Relaxed structures: Nb4Ir4Ga2BiSb

Shear strain was applied to Nb4Ir4Ga2BiSb between [110] and [001]. The strain is the decrease of the right angle between them, in hundredths of a radian. Only the atoms relaxed in the strained cells.

Nb4Ir4Ga2BiSb (I-4), +2.25% shear strain between [110] and [001], relaxed in HSE06:
12
Lattice="0.0686 6.1034 -4.3222 0.0686 6.1034 4.3222 4.2535 -6.0548 0" pbc="T T T"
Nb 2.174 0.094 -2.165
Ir 4.331 1.589 -2.214
Ga 2.186 3.076 -2.156
Nb 2.234 6.057 -2.159
Ir 2.094 -1.523 0.015
Bi 4.3 0.049 0.003
Nb 0.04 2.975 -0.001
Ir 2.269 4.589 -0.015
Ga 4.379 6.152 -0.003
Nb 0.119 9.232 0.002
Sb 2.18 3.076 2.157
Ir 0.108 7.649 2.214

Nb4Ir4Ga2BiSb (I-4), +2.25% shear strain between [110] and [001], relaxed in PBEsol:
12
Lattice="0.0686 6.0943 -4.3184 0.0686 6.0943 4.3184 4.2499 -6.0457 0" pbc="T T T"
Nb 2.174 0.09 -2.163
Ir 4.321 1.587 -2.22
Ga 2.182 3.072 -2.154
Nb 2.233 6.053 -2.157
Ir 2.085 -1.522 0.022
Bi 4.295 0.049 0.004
Nb 0.041 2.978 -0.001
Ir 2.275 4.582 -0.021
Ga 4.374 6.143 -0.004
Nb 0.121 9.211 0.003
Sb 2.177 3.071 2.154
Ir 0.114 7.639 2.22

Nb4Ir4Ga2BiSb (I-4), +2.25% shear strain between [110] and [001], relaxed in r2SCAN:
12
Lattice="0.0689 6.1275 -4.3416 0.0689 6.1275 4.3416 4.2726 -6.0787 0" pbc="T T T"
Nb 2.184 0.095 -2.174
Ir 4.345 1.596 -2.231
Ga 2.195 3.088 -2.165
Nb 2.244 6.08 -2.169
Ir 2.097 -1.53 0.021
Bi 4.319 0.049 0.003
Nb 0.04 2.987 -0.001
Ir 2.286 4.607 -0.02
Ga 4.398 6.177 -0.004
Nb 0.121 9.268 0.002
Sb 2.189 3.088 2.166
Ir 0.113 7.68 2.23

Nb4Ir4Ga2BiSb (I-4), +4.5% shear strain between [110] and [001], relaxed in HSE06:
12
Lattice="0.1372 6.1034 -4.3222 0.1372 6.1034 4.3222 4.1849 -6.0061 0" pbc="T T T"
Nb 2.186 0.118 -2.168
Ir 4.355 1.636 -2.215
Ga 2.21 3.101 -2.151
Nb 2.307 6.079 -2.158
Ir 2.08 -1.503 0.015
Bi 4.278 0.099 0.006
Nb 0.079 2.974 -0.001
Ir 2.325 4.618 -0.014
Ga 4.435 6.202 -0.007
Nb 0.239 9.231 0.005
Sb 2.199 3.101 2.152
Ir 0.201 7.652 2.214

Nb4Ir4Ga2BiSb (I-4), +4.5% shear strain between [110] and [001], relaxed in PBEsol:
12
Lattice="0.1371 6.0943 -4.3184 0.1371 6.0943 4.3184 4.1813 -5.9971 0" pbc="T T T"
Nb 2.188 0.113 -2.167
Ir 4.344 1.633 -2.22
Nb 2.307 6.076 -2.156
Ga 2.205 3.096 -2.148
Ir 2.07 -1.503 0.022
Bi 4.272 0.098 0.007
Nb 0.082 2.977 -0.001
Ir 2.33 4.611 -0.021
Ga 4.429 6.193 -0.008
Nb 0.242 9.21 0.005
Sb 2.194 3.096 2.149
Ir 0.207 7.642 2.22

Nb4Ir4Ga2BiSb (I-4), +4.5% shear strain between [110] and [001], relaxed in r2SCAN:
12
Lattice="0.1378 6.1275 -4.3416 0.1378 6.1275 4.3416 4.2037 -6.0298 0" pbc="T T T"
Nb 2.198 0.119 -2.178
Ir 4.368 1.642 -2.231
Ga 2.22 3.113 -2.16
Nb 2.317 6.103 -2.167
Ir 2.082 -1.511 0.021
Bi 4.296 0.099 0.007
Nb 0.081 2.987 -0.001
Ir 2.341 4.637 -0.02
Ga 4.455 6.227 -0.008
Nb 0.242 9.267 0.005
Sb 2.208 3.113 2.161
Ir 0.207 7.684 2.23

Nb4Ir4Ga2BiSb (I-4), +6.75% shear strain between [110] and [001], relaxed in HSE06:
12
Lattice="0.2058 6.1034 -4.3222 0.2058 6.1034 4.3222 4.1163 -5.9574 0" pbc="T T T"
Nb 2.199 0.14 -2.171
Nb 2.38 6.101 -2.156
Ir 0.262 7.64 -2.215
Ga 2.234 3.126 -2.146
Ir 2.065 -1.483 0.016
Bi 4.257 0.149 0.009
Nb 0.12 2.973 -0.002
Ir 2.38 4.647 -0.014
Ga 4.492 6.253 -0.011
Nb 0.358 9.231 0.007
Sb 2.217 3.126 2.148
Ir 0.294 7.655 2.214

Nb4Ir4Ga2BiSb (I-4), +6.75% shear strain between [110] and [001], relaxed in PBEsol:
12
Lattice="0.2057 6.0943 -4.3184 0.2057 6.0943 4.3184 4.1128 -5.9485 0" pbc="T T T"
Nb 2.203 0.136 -2.171
Ir 4.367 1.679 -2.22
Nb 2.381 6.098 -2.154
Ga 2.228 3.121 -2.143
Ir 2.056 -1.484 0.022
Bi 4.249 0.148 0.011
Nb 0.124 2.977 -0.002
Ir 2.385 4.64 -0.021
Ga 4.483 6.243 -0.013
Nb 0.363 9.21 0.008
Sb 2.212 3.121 2.144
Ir 0.3 7.646 2.22

Nb4Ir4Ga2BiSb (I-4), +6.75% shear strain between [110] and [001], relaxed in r2SCAN:
12
Lattice="0.2068 6.1275 -4.3416 0.2068 6.1275 4.3416 4.1348 -5.981 0" pbc="T T T"
Nb 2.212 0.142 -2.182
Ir 4.391 1.688 -2.231
Ga 2.244 3.138 -2.154
Nb 2.39 6.125 -2.166
Ir 2.067 -1.492 0.022
Bi 4.274 0.149 0.01
Nb 0.121 2.986 -0.002
Ir 2.396 4.666 -0.02
Ga 4.512 6.277 -0.013
Nb 0.363 9.267 0.007
Sb 2.226 3.138 2.156
Ir 0.3 7.687 2.23
